Tetragonal BaLi4Y4 from first principles

BaLi4Y4 was built from BaSr4Ca4 (I4/mmm) by replacing Ca by Y, then replacing Sr by Eu, then replacing Eu by Li.

PBEsol: plane-wave DFT (our DFT code), gave the structure
HSE06: hybrid DFT (our DFT code), relaxed for itself
SevenNet-0: machine-learned potential, relaxed for itself
r2SCAN: meta-GGA DFT (our DFT code), relaxed for itself

Computing times, on virtual CPUs of a shared AMD EPYC server
Method | k-points | One run
PBEsol (our DFT code) | 6×6×6 | 11 s on 1 CPU
r2SCAN (our DFT code) | 6×6×6 | 25 s on 1 CPU
MS1 (VASP) | 6×6×6 | not given
HSE06 (our DFT code) | 6×6×6 | 1.9 min on 8 CPUs
SevenNet-0 | n/a | under 1 s on 1 CPU
One run is the wall time to compute the 9-atom cell from scratch, at fixed geometry with those k-points, plus any analysis of its bands, orbitals and charges, which differs between methods.

A machine-learned potential finds that this structure, once disturbed, distorts and gains at least 38 meV per atom. HSE06 tends to make a metal's bands too wide and its moments too large, so a GGA is often nearer to measurement. The density of states is a broadened average over interpolated bands, and can be 20% or more from the value at the Fermi level itself.

The crystal is tetragonal (I4/mmm). Its primitive cell in extended XYZ format, in Å:
9
Lattice="-4.8945 4.8945 2.7382 4.8945 -4.8945 2.7382 4.8945 4.8945 -2.7382" pbc="T T T"
Y 3.155 3.155 0
Y 1.74 1.74 2.738
Y 1.74 -1.74 2.738
Y -1.74 1.74 2.738
Li 3.507 0 0
Li 6.282 0 0
Li 0 3.507 0
Li 0 6.282 0
Ba 0 0 0

Property | PBEsol | HSE06 | SevenNet-0 | r2SCAN
Formation energy (eV/atom) | 0.290 | 0.300 | 0.242 | 0.302
Volume per atom (Å³) | 29.15 | 31.44 | 30.50 | 31.13
Density of states at E_F (states/eV per atom) | 1.15 | 0.79 | n/a | 1.00
Highest phonon at Γ (cm⁻¹) | 308 | n/a | 222 | 299

It has no band gap in PBEsol, and the states at the Fermi level are mainly Y d. It has none in HSE06 either.

At 0 K, PBEsol finds it unstable, with imaginary vibration at the zone centre (down to 68i cm⁻¹). In PBEsol it is unstable against its elements.